Crystal record: TiWRuAg (F-43m)

TiWRuAg was modelled from TiWRuAl (F-43m; itself made from TiRu2Al by substitution) by replacing Al by Ag.

How was it computed?
We optimised the atoms and lattice with plane-wave r2SCAN in our DFT code, keeping the symmetry. For comparison we relaxed it with PBEsol (our DFT code), the machine-learned potential MACE-MPA-0 and PBE (GPAW).

Computing times, on virtual CPUs of a shared Intel Xeon (Granite Rapids) server
Method | k-points | One run
r2SCAN (our DFT code) | 11×11×11 | 59 s on 1 CPU
r2SCAN (GPAW) | 11×11×11 | not given
PBEsol (our DFT code) | 11×11×11 | 36 s on 1 CPU
PBE (GPAW) | 11×11×11 | not given
rSCAN (VASP) | 11×11×11 | not given
MACE-MPA-0 | n/a | under 1 s on 1 CPU
One run is the wall time to compute the 4-atom cell from scratch, at fixed geometry with those k-points, plus any analysis of its bands, orbitals and charges, which differs between methods.

A machine-learned potential finds that this structure, once disturbed, distorts and gains at least 227 meV per atom. The density of states is a broadened average over interpolated bands, and can be 20% or more from the value at the Fermi level itself. The Fermi velocity is from interpolated bands, which at times puts it 10 to 20% too low.

What does the calculation predict?
Property | r2SCAN | PBEsol | MACE-MPA-0 | PBE
Formation energy (eV/atom) | 0.474 | 0.414 | 0.472 | 0.431
Volume per atom (Å³) | 15.42 | 15.13 | 15.78 | 15.72
Density of states at E_F (states/eV per atom) | 1.30 | 1.31 | n/a | 1.37
Highest phonon at Γ (cm⁻¹) | n/a | 219 | 181 | n/a
Mean Fermi velocity (10⁵ m/s) | 2.2 | 2.2 | n/a | 2.1

It has no band gap in r2SCAN, and the states at the Fermi level are mainly W d and Ru d.

What is known of its stability?
At 0 K, PBEsol finds almost no stiffness against one strain. In r2SCAN it is unstable against its elements.

Where are the atoms?
Cubic, F-43m (No. 216), with a = 6.272 Å
Ag 4a (0, 0, 0)
Ti 4b (0, 0, 1/2)
Ru 4d (1/4, 1/4, 3/4)
W 4c (1/4, 1/4, 1/4)